Cubic Pb2CdSeO6 from first principles

Pb2CdSeO6 was derived from Ba2MgSeO6 (Fm-3m) by replacing Mg by Cd, then replacing Ba by Pb.

We optimised the atoms and lattice with plane-wave HSE06 in VASP, keeping the symmetry. For comparison we relaxed it with r2SCAN (VASP) and the machine-learned potential SevenNet-0.

Computing times, on virtual CPUs of a shared Intel Xeon server
Method | k-points | One run
HSE06 (VASP) | 2×2×2 | 4.4 min on 1 CPU
r2SCAN (VASP) | 5×5×5 | 1.7 min on 1 CPU
SCAN (VASP) | 5×5×5 | 2.3 min on 1 CPU
r2SCANh (VASP) | 3×3×3 | 1.8 min on 12 CPUs
SevenNet-0 | n/a | under 1 s on 1 CPU
One run is the wall time to compute the 10-atom cell from scratch, at fixed geometry with those k-points, plus any analysis of its bands, orbitals and charges, which differs between methods. Semilocal runs correct the energies, forces and stresses of HSE06 (VASP) and r2SCANh (VASP) for a coarse k-mesh, and a single run's time leaves them out.

A machine-learned potential finds that this structure, once disturbed, distorts and gains at least 39 meV per atom. Spin-orbit coupling is left out of the properties listed below, though the crystal holds Pb. The HSE06 k-mesh is coarse, which can put its gap about 0.1 eV off.

The crystal is cubic (Fm-3m). Its primitive cell in extended XYZ format, in Å:
10
Lattice="-2.8419 -2.8419 4.0191 -2.8419 2.8419 4.0191 -5.6838 0 0" pbc="T T T"
O -4.418 -1.266 4.019
O -6.95 1.266 4.019
O -4.418 1.266 4.019
O -6.95 -1.266 4.019
O -5.684 0 2.228
O -5.684 0 5.81
Cd 0 0 0
Se -5.684 0 4.019
Pb -2.842 0 2.01
Pb -8.526 0 6.029

Cd has 6 O at 2.23 Å; Se has 6 O at 1.79 Å.

Property | Method and value
Band gap (eV) | HSE06 gives 2.16, r2SCAN gives 1.03
Formation energy (eV/atom) | HSE06 gives −0.846, r2SCAN gives −1.020, SevenNet-0 gives −0.866
Volume per atom (Å³) | HSE06 gives 12.98, r2SCAN gives 13.06, SevenNet-0 gives 13.59
Harmonic-mean electron mass (m_e) | r2SCAN gives 0.340
Highest TO phonon at Γ (cm⁻¹) | SevenNet-0 gives 654

In HSE06 the valence edge is mainly O p; the conduction edge is mainly Cd s and Se s. Local-orbital vdW-DF-cx in the program SIESTA disagrees on the band gap, giving 0.00 eV. BEEF-vdW typically makes a semiconductor's gap 0.9 eV too narrow. BEEF-vdW in the program VASP disagrees on the band gap, giving 0.17 eV.

At 0 K, HSE06 finds it unstable against strain.